Crystal record: PtAuS2 (P2/m)

This crystal was built from PtAgO2 (P2/m) by replacing Ag by Au, then replacing O by S.

The geometry is from r2SCAN (VASP, 520 eV cutoff) under symmetry constraints. Values from PBEsol (VASP) and the machine-learned potential MACE-MPA-0 follow a separate relaxation.

Computing times, on virtual CPUs of a shared Intel Xeon server
Method | k-points | One run
r2SCAN (VASP) | 6×11×6 | 3.5 min on 4 CPUs
PBEsol (VASP) | 6×11×6 | 2.6 min on 2 CPUs
mBEEF (VASP) | 6×11×6 | 6.1 min on 2 CPUs
HSE06 (VASP) | 6×10×6 | 72 min on 16 CPUs
MACE-MPA-0 | n/a | under 1 s on 1 CPU
One run is the wall time to compute the 8-atom cell from scratch, at fixed geometry with those k-points, plus any analysis of its bands, orbitals and charges, which differs between methods. HSE06 (VASP) takes its exact exchange from every second k-point along each axis.

The cell's proportions changed by 35% as it relaxed. The formation energy's elemental references include the S8 molecule. The density of states is a broadened average over interpolated bands, and can be 20% or more from the value at the Fermi level itself.

Monoclinic, P2/m (No. 10), with a = 6.767 Å, b = 3.554 Å, c = 7.346 Å, β = 117.2°
S 2m (0.236, 0, 0.349), 2n (0.611, 1/2, 0.228)
Au 1a (0, 0, 0), 1c (0, 0, 1/2)
Pt 1d (1/2, 0, 0), 1h (1/2, 1/2, 1/2)

Formation energy (eV/atom): r2SCAN gives −0.276, PBEsol gives −0.220, MACE-MPA-0 gives −0.171
Volume per atom (Å³): r2SCAN gives 19.64, PBEsol gives 19.09, MACE-MPA-0 gives 20.09
Bulk modulus (GPa): MACE-MPA-0 gives 77
Density of states at E_F (states/eV per atom): r2SCAN gives 0.21, PBEsol gives 0.23

It has no band gap in r2SCAN, and the states at the Fermi level are mainly Pt d and S p.

At 0 K, MACE-MPA-0 finds no imaginary vibration in a supercell of 32 atoms.